Relaxed structures: Sr2CAs2ClBr

A uniaxial stress strained Sr2CAs2ClBr along [010]. Positive strain is tensile. Indices refer to the conventional cell of the ordered crystal (Cm). The atoms and the rest of the lattice relaxed, so that the only stress is the imposed one.

Sr2CAs2ClBr (Cm), relaxed in WC (GPAW):
{"group": "Cm", "cell": {"a": 8.835, "b": 5.314, "c": 8.9, "beta": 106.94}, "sites": [["As", "2a", 0.188, 0, 0.3374], ["As", "2a", 0.4489, 0, 0.1021], ["Br", "2a", 0.1843, 0.5, 0.8452], ["C", "2a", 0.3179, 0, 0.2191], ["Cl", "2a", 0.4551, 0.5, 0.5955], ["Sr", "2a", 0.0553, 0, 0.9487], ["Sr", "2a", 0.0831, 0.5, 0.4854]]}

Sr2CAs2ClBr (Cm), -0.5% uniaxial strain along [010], relaxed in HSE06 (our DFT code):
{"group": "Cm", "cell": {"a": 8.956, "b": 5.427, "c": 8.965, "beta": 106.45}, "sites": [["As", "2a", 0.1956, 0, 0.341], ["As", "2a", 0.4413, 0, 0.0993], ["Br", "2a", 0.1813, 0.5, 0.8432], ["C", "2a", 0.3179, 0, 0.2195], ["Cl", "2a", 0.4569, 0.5, 0.5977], ["Sr", "2a", 0.0524, 0, 0.9491], ["Sr", "2a", 0.087, 0.5, 0.4837]]}

Sr2CAs2ClBr (Cm), -0.5% uniaxial strain along [010], relaxed in PBEsol (our DFT code):
{"group": "Cm", "cell": {"a": 8.858, "b": 5.268, "c": 8.897, "beta": 106.91}, "sites": [["As", "2a", 0.1886, 0, 0.3362], ["As", "2a", 0.4483, 0, 0.1032], ["Br", "2a", 0.1859, 0.5, 0.845], ["C", "2a", 0.3178, 0, 0.2189], ["Cl", "2a", 0.4545, 0.5, 0.5956], ["Sr", "2a", 0.0561, 0, 0.9491], ["Sr", "2a", 0.0811, 0.5, 0.4854]]}

Sr2CAs2ClBr (Cm), -0.5% uniaxial strain along [010], relaxed in r2SCAN (our DFT code):
{"group": "Cm", "cell": {"a": 8.972, "b": 5.382, "c": 8.963, "beta": 106.37}, "sites": [["As", "2a", 0.1962, 0, 0.3418], ["As", "2a", 0.4412, 0, 0.0988], ["Br", "2a", 0.1825, 0.5, 0.8429], ["C", "2a", 0.3178, 0, 0.2194], ["Cl", "2a", 0.4566, 0.5, 0.5971], ["Sr", "2a", 0.0527, 0, 0.9494], ["Sr", "2a", 0.0856, 0.5, 0.484]]}

Sr2CAs2ClBr (Cm), -0.5% uniaxial strain along [010], relaxed in WC (GPAW):
{"group": "Cm", "cell": {"a": 8.853, "b": 5.287, "c": 8.909, "beta": 106.9}, "sites": [["As", "2a", 0.1878, 0, 0.3367], ["As", "2a", 0.4491, 0, 0.1027], ["Br", "2a", 0.1853, 0.5, 0.845], ["C", "2a", 0.3178, 0, 0.219], ["Cl", "2a", 0.4547, 0.5, 0.5956], ["Sr", "2a", 0.0559, 0, 0.9489], ["Sr", "2a", 0.0818, 0.5, 0.4855]]}

Sr2CAs2ClBr (Cm), -1% uniaxial strain along [010], relaxed in HSE06 (our DFT code):
{"group": "Cm", "cell": {"a": 8.977, "b": 5.4, "c": 8.97, "beta": 106.36}, "sites": [["As", "2a", 0.1955, 0, 0.3405], ["As", "2a", 0.4414, 0, 0.0996], ["Br", "2a", 0.1824, 0.5, 0.8432], ["C", "2a", 0.3178, 0, 0.2193], ["Cl", "2a", 0.4569, 0.5, 0.5977], ["Sr", "2a", 0.0531, 0, 0.9493], ["Sr", "2a", 0.0854, 0.5, 0.4838]]}

Sr2CAs2ClBr (Cm), -1% uniaxial strain along [010], relaxed in PBEsol (our DFT code):
{"group": "Cm", "cell": {"a": 8.878, "b": 5.242, "c": 8.906, "beta": 106.86}, "sites": [["As", "2a", 0.1884, 0, 0.3356], ["As", "2a", 0.4486, 0, 0.1038], ["Br", "2a", 0.187, 0.5, 0.8448], ["C", "2a", 0.3177, 0, 0.2188], ["Cl", "2a", 0.4542, 0.5, 0.5957], ["Sr", "2a", 0.0568, 0, 0.9492], ["Sr", "2a", 0.0798, 0.5, 0.4854]]}

Sr2CAs2ClBr (Cm), -1% uniaxial strain along [010], relaxed in r2SCAN (our DFT code):
{"group": "Cm", "cell": {"a": 8.993, "b": 5.355, "c": 8.969, "beta": 106.29}, "sites": [["As", "2a", 0.1961, 0, 0.3414], ["As", "2a", 0.4413, 0, 0.0991], ["Br", "2a", 0.1836, 0.5, 0.8429], ["C", "2a", 0.3178, 0, 0.2193], ["Cl", "2a", 0.4564, 0.5, 0.5972], ["Sr", "2a", 0.0533, 0, 0.9495], ["Sr", "2a", 0.084, 0.5, 0.4841]]}

Sr2CAs2ClBr (Cm), -1% uniaxial strain along [010], relaxed in WC (GPAW):
{"group": "Cm", "cell": {"a": 8.873, "b": 5.26, "c": 8.919, "beta": 106.85}, "sites": [["As", "2a", 0.1876, 0, 0.3361], ["As", "2a", 0.4494, 0, 0.1033], ["Br", "2a", 0.1865, 0.5, 0.8449], ["C", "2a", 0.3178, 0, 0.2189], ["Cl", "2a", 0.4543, 0.5, 0.5957], ["Sr", "2a", 0.0565, 0, 0.949], ["Sr", "2a", 0.0805, 0.5, 0.4856]]}

Sr2CAs2ClBr (Cm), -1.5% uniaxial strain along [010], relaxed in HSE06 (our DFT code):
{"group": "Cm", "cell": {"a": 9.001, "b": 5.373, "c": 8.975, "beta": 106.27}, "sites": [["As", "2a", 0.1954, 0, 0.34], ["As", "2a", 0.4416, 0, 0.1], ["Br", "2a", 0.1836, 0.5, 0.8431], ["C", "2a", 0.3177, 0, 0.2191], ["Cl", "2a", 0.457, 0.5, 0.5977], ["Sr", "2a", 0.0537, 0, 0.9495], ["Sr", "2a", 0.0836, 0.5, 0.4839]]}

Sr2CAs2ClBr (Cm), -1.5% uniaxial strain along [010], relaxed in PBEsol (our DFT code):
{"group": "Cm", "cell": {"a": 8.897, "b": 5.215, "c": 8.918, "beta": 106.83}, "sites": [["As", "2a", 0.1884, 0, 0.3351], ["As", "2a", 0.4487, 0, 0.1043], ["Br", "2a", 0.1881, 0.5, 0.8446], ["C", "2a", 0.3177, 0, 0.2187], ["Cl", "2a", 0.4538, 0.5, 0.5958], ["Sr", "2a", 0.0573, 0, 0.9494], ["Sr", "2a", 0.0786, 0.5, 0.4854]]}

Sr2CAs2ClBr (Cm), -1.5% uniaxial strain along [010], relaxed in r2SCAN (our DFT code):
{"group": "Cm", "cell": {"a": 9.017, "b": 5.328, "c": 8.974, "beta": 106.2}, "sites": [["As", "2a", 0.1959, 0, 0.3409], ["As", "2a", 0.4414, 0, 0.0995], ["Br", "2a", 0.1848, 0.5, 0.8428], ["C", "2a", 0.3177, 0, 0.2191], ["Cl", "2a", 0.4563, 0.5, 0.5972], ["Sr", "2a", 0.054, 0, 0.9497], ["Sr", "2a", 0.0824, 0.5, 0.4842]]}

Sr2CAs2ClBr (Cm), -1.5% uniaxial strain along [010], relaxed in WC (GPAW):
{"group": "Cm", "cell": {"a": 8.893, "b": 5.234, "c": 8.928, "beta": 106.81}, "sites": [["As", "2a", 0.1874, 0, 0.3355], ["As", "2a", 0.4496, 0, 0.1039], ["Br", "2a", 0.1876, 0.5, 0.8447], ["C", "2a", 0.3177, 0, 0.2187], ["Cl", "2a", 0.454, 0.5, 0.5957], ["Sr", "2a", 0.0571, 0, 0.9492], ["Sr", "2a", 0.0791, 0.5, 0.4856]]}

Sr2CAs2ClBr (Cm), -1.5% uniaxial strain along [010], other dimensions held, relaxed in HSE06 (our DFT code):
{"group": "Cm", "cell": {"a": 8.938, "b": 5.373, "c": 8.958, "beta": 106.53}, "sites": [["As", "2a", 0.1948, 0, 0.34], ["As", "2a", 0.4422, 0, 0.1001], ["Br", "2a", 0.1823, 0.5, 0.8432], ["C", "2a", 0.3179, 0, 0.2193], ["Cl", "2a", 0.4566, 0.5, 0.5973], ["Sr", "2a", 0.0529, 0, 0.9493], ["Sr", "2a", 0.0856, 0.5, 0.4842]]}

Sr2CAs2ClBr (Cm), -1.5% uniaxial strain along [010], other dimensions held, relaxed in PBEsol (our DFT code):
{"group": "Cm", "cell": {"a": 8.84, "b": 5.215, "c": 8.888, "beta": 106.96}, "sites": [["As", "2a", 0.1877, 0, 0.3353], ["As", "2a", 0.4494, 0, 0.1042], ["Br", "2a", 0.1873, 0.5, 0.8449], ["C", "2a", 0.3178, 0, 0.2188], ["Cl", "2a", 0.4536, 0.5, 0.5954], ["Sr", "2a", 0.0568, 0, 0.9491], ["Sr", "2a", 0.0799, 0.5, 0.4858]]}

Sr2CAs2ClBr (Cm), -1.5% uniaxial strain along [010], other dimensions held, relaxed in r2SCAN (our DFT code):
{"group": "Cm", "cell": {"a": 8.951, "b": 5.328, "c": 8.957, "beta": 106.45}, "sites": [["As", "2a", 0.1953, 0, 0.3409], ["As", "2a", 0.4422, 0, 0.0996], ["Br", "2a", 0.1836, 0.5, 0.8429], ["C", "2a", 0.3178, 0, 0.2193], ["Cl", "2a", 0.456, 0.5, 0.5968], ["Sr", "2a", 0.0532, 0, 0.9494], ["Sr", "2a", 0.0844, 0.5, 0.4845]]}

Sr2CAs2ClBr (Cm), -1.5% uniaxial strain along [010], other dimensions held, relaxed in WC (GPAW):
{"group": "Cm", "cell": {"a": 8.837, "b": 5.234, "c": 8.899, "beta": 106.94}, "sites": [["As", "2a", 0.1868, 0, 0.3358], ["As", "2a", 0.4502, 0, 0.1037], ["Br", "2a", 0.1868, 0.5, 0.845], ["C", "2a", 0.3178, 0, 0.2189], ["Cl", "2a", 0.4538, 0.5, 0.5954], ["Sr", "2a", 0.0566, 0, 0.9489], ["Sr", "2a", 0.0805, 0.5, 0.4859]]}
